Crystal record: RbMgSbCl6 (P312)

RbMgSbCl6 was built from RbCaSbI6 (P312) by replacing I by Cl, then replacing Ca by Mg.

The geometry is from HSE06 (our DFT code, 420 eV cutoff) under symmetry constraints. Values from r2SCAN (our DFT code), the machine-learned potential PET-OMAD-S+D3(BJ) and r2SCAN+rVV10 (our DFT code) follow a separate relaxation.

Computing times, on virtual CPUs of a shared AMD EPYC server
Method | k-points | One run
HSE06 (our DFT code) | 4×4×3 | 61 s on 2 CPUs
r2SCAN (our DFT code) | 4×4×3 | 39 s on 1 CPU
r2SCAN+rVV10 (our DFT code) | 4×4×3 | 38 s on 1 CPU
MS-B86bl (VASP) | 4×4×3 | not given
r2SCAN0 (our DFT code) | 3×3×3 | 76 s on 2 CPUs
HSE06+BSE (VASP) | 4×4×3 | not given
PET-OMAD-S+D3(BJ) | n/a | under 1 s on 1 CPU
One run is the wall time to compute the 9-atom cell from scratch, at fixed geometry with those k-points, plus any analysis of its bands, orbitals and charges, which differs between methods. Semilocal runs correct the energies, forces and stresses of r2SCAN0 (our DFT code) for a coarse k-mesh, and a single run's time leaves them out. The time of a method with +BSE in its name includes its semilocal bands and screening, but not the run whose gap it borrows.

Spin-orbit coupling is left out of the properties listed below, though the crystal holds Sb.

Trigonal, P312 (No. 149), with a = 6.769 Å, c = 7.326 Å
Mg 1d (1/3, 2/3, 1/2)
Rb 1a (0, 0, 0)
Sb 1f (2/3, 1/3, 1/2)
Cl 6l (0.0160, 0.6358, 0.300)

Rb has 6 Cl at 3.34 Å; Mg has 6 Cl at 2.52 Å; Sb has 6 Cl at 2.66 Å.

Property | Method and value
Band gap (eV) | HSE06 gives 4.30, r2SCAN gives 3.77, r2SCAN+rVV10 gives 3.76
Formation energy (eV/atom) | HSE06 gives −1.554, r2SCAN gives −1.682, PET-OMAD-S+D3(BJ) gives −1.572, r2SCAN+rVV10 gives −1.730
Volume per atom (Å³) | HSE06 gives 32.30, r2SCAN gives 31.79, PET-OMAD-S+D3(BJ) gives 29.13, r2SCAN+rVV10 gives 30.68
Bulk modulus (GPa) | PET-OMAD-S+D3(BJ) gives 18
Harmonic-mean electron mass (m_e) | r2SCAN gives 1.440
Shear modulus (GPa) | PET-OMAD-S+D3(BJ) gives 6
Debye temperature from elasticity (K) | PET-OMAD-S+D3(BJ) gives 157
Highest TO phonon at Γ (cm⁻¹) | HSE06 gives 289, r2SCAN gives 292, PET-OMAD-S+D3(BJ) gives 302

In HSE06 the gap is indirect. Excitons were added by the Bethe-Salpeter equation (HSE06+BSE, in VASP), on PBEsol bands moved rigidly to the gap of HSE06. In tests, such excitons' binding energies lay up to 35% above those of published calculations. The ions are held still. In a polar crystal their screening weakens the real binding, at times severalfold if it is well under 1 eV. The equation's k-mesh and limited bands can put its refractive index 5% off, or 10% near the absorption edge. HSE06's gap is often 1 to 3 eV too narrow in a wide-gap crystal, and about 1 eV in a thin film, which puts the excitons too low by as much, and an index up to 15% too high. In HSE06+BSE, the lowest direct exciton's binding energy is 1.13 eV, the lowest bright exciton's energy is 3.30 eV and the mean refractive index at 589 nm is 2.04. The binding energy counts from the smallest direct gap, and that exciton is bright.

At 0 K, HSE06 finds no imaginary vibration at the zone centre, though PET-OMAD-S+D3(BJ) finds a vibration that is very soft or unstable.